Relaxed structures: Zr5CdPb3

Biaxial strain was applied to Zr5CdPb3 in the (0001) plane. Positive strain is tensile. Indices refer to the conventional cell of the ordered crystal (P63/mcm). The atoms and the rest of the lattice relaxed, so that the only stress is the imposed one.

Zr5CdPb3 (P63/mcm), relaxed in PBEsol (GPAW):
{"group": "P6_3/mcm", "cell": {"a": 8.774, "c": 5.923}, "sites": [["Cd", "2b", 0, 0, 0], ["Pb", "6g", 0, 0.3786, 0.25], ["Zr", "4d", "1/3", "2/3", 0], ["Zr", "6g", 0, 0.2814, 0.75]]}

Zr5CdPb3 (P63/mcm), -1% biaxial strain in the (0001) plane, relaxed in r2SCAN (VASP):
{"group": "P6_3/mcm", "cell": {"a": 8.789, "c": 6.033}, "sites": [["Cd", "2b", 0, 0, 0], ["Pb", "6g", 0, 0.3791, 0.25], ["Zr", "4d", "1/3", "2/3", 0], ["Zr", "6g", 0, 0.281, 0.75]]}

Zr5CdPb3 (P63/mcm), -1% biaxial strain in the (0001) plane, relaxed in PBEsol (GPAW):
{"group": "P6_3/mcm", "cell": {"a": 8.687, "c": 5.954}, "sites": [["Cd", "2b", 0, 0, 0], ["Pb", "6g", 0, 0.3785, 0.25], ["Zr", "4d", "1/3", "2/3", 0], ["Zr", "6g", 0, 0.2815, 0.75]]}

Zr5CdPb3 (P63/mcm), -0.5% biaxial strain in the (0001) plane, relaxed in r2SCAN (VASP):
{"group": "P6_3/mcm", "cell": {"a": 8.834, "c": 6.016}, "sites": [["Cd", "2b", 0, 0, 0], ["Pb", "6g", 0, 0.3791, 0.25], ["Zr", "4d", "1/3", "2/3", 0], ["Zr", "6g", 0, 0.281, 0.75]]}

Zr5CdPb3 (P63/mcm), -0.5% biaxial strain in the (0001) plane, relaxed in PBEsol (GPAW):
{"group": "P6_3/mcm", "cell": {"a": 8.731, "c": 5.938}, "sites": [["Cd", "2b", 0, 0, 0], ["Pb", "6g", 0, 0.3785, 0.25], ["Zr", "4d", "1/3", "2/3", 0], ["Zr", "6g", 0, 0.2815, 0.75]]}

Zr5CdPb3 (P63/mcm), +0.5% biaxial strain in the (0001) plane, relaxed in r2SCAN (VASP):
{"group": "P6_3/mcm", "cell": {"a": 8.923, "c": 5.983}, "sites": [["Cd", "2b", 0, 0, 0], ["Pb", "6g", 0, 0.3791, 0.25], ["Zr", "4d", "1/3", "2/3", 0], ["Zr", "6g", 0, 0.2809, 0.75]]}

Zr5CdPb3 (P63/mcm), +0.5% biaxial strain in the (0001) plane, relaxed in PBEsol (GPAW):
{"group": "P6_3/mcm", "cell": {"a": 8.818, "c": 5.908}, "sites": [["Cd", "2b", 0, 0, 0], ["Pb", "6g", 0, 0.3786, 0.25], ["Zr", "4d", "1/3", "2/3", 0], ["Zr", "6g", 0, 0.2813, 0.75]]}

Zr5CdPb3 (P63/mcm), +1% biaxial strain in the (0001) plane, relaxed in r2SCAN (VASP):
{"group": "P6_3/mcm", "cell": {"a": 8.967, "c": 5.969}, "sites": [["Cd", "2b", 0, 0, 0], ["Pb", "6g", 0, 0.3792, 0.25], ["Zr", "4d", "1/3", "2/3", 0], ["Zr", "6g", 0, 0.2809, 0.75]]}

Zr5CdPb3 (P63/mcm), +1% biaxial strain in the (0001) plane, relaxed in PBEsol (GPAW):
{"group": "P6_3/mcm", "cell": {"a": 8.862, "c": 5.895}, "sites": [["Cd", "2b", 0, 0, 0], ["Pb", "6g", 0, 0.3787, 0.25], ["Zr", "4d", "1/3", "2/3", 0], ["Zr", "6g", 0, 0.2812, 0.75]]}

Zr5CdPb3 (P63/mcm), +1% biaxial strain in the (0001) plane, other dimensions held, relaxed in r2SCAN (VASP):
{"group": "P6_3/mcm", "cell": {"a": 8.967, "c": 5.998}, "sites": [["Cd", "2b", 0, 0, 0], ["Pb", "6g", 0, 0.3793, 0.25], ["Zr", "4d", "1/3", "2/3", 0], ["Zr", "6g", 0, 0.2808, 0.75]]}

Zr5CdPb3 (P63/mcm), +1% biaxial strain in the (0001) plane, other dimensions held, relaxed in PBEsol (GPAW):
{"group": "P6_3/mcm", "cell": {"a": 8.862, "c": 5.923}, "sites": [["Cd", "2b", 0, 0, 0], ["Pb", "6g", 0, 0.3788, 0.25], ["Zr", "4d", "1/3", "2/3", 0], ["Zr", "6g", 0, 0.2812, 0.75]]}
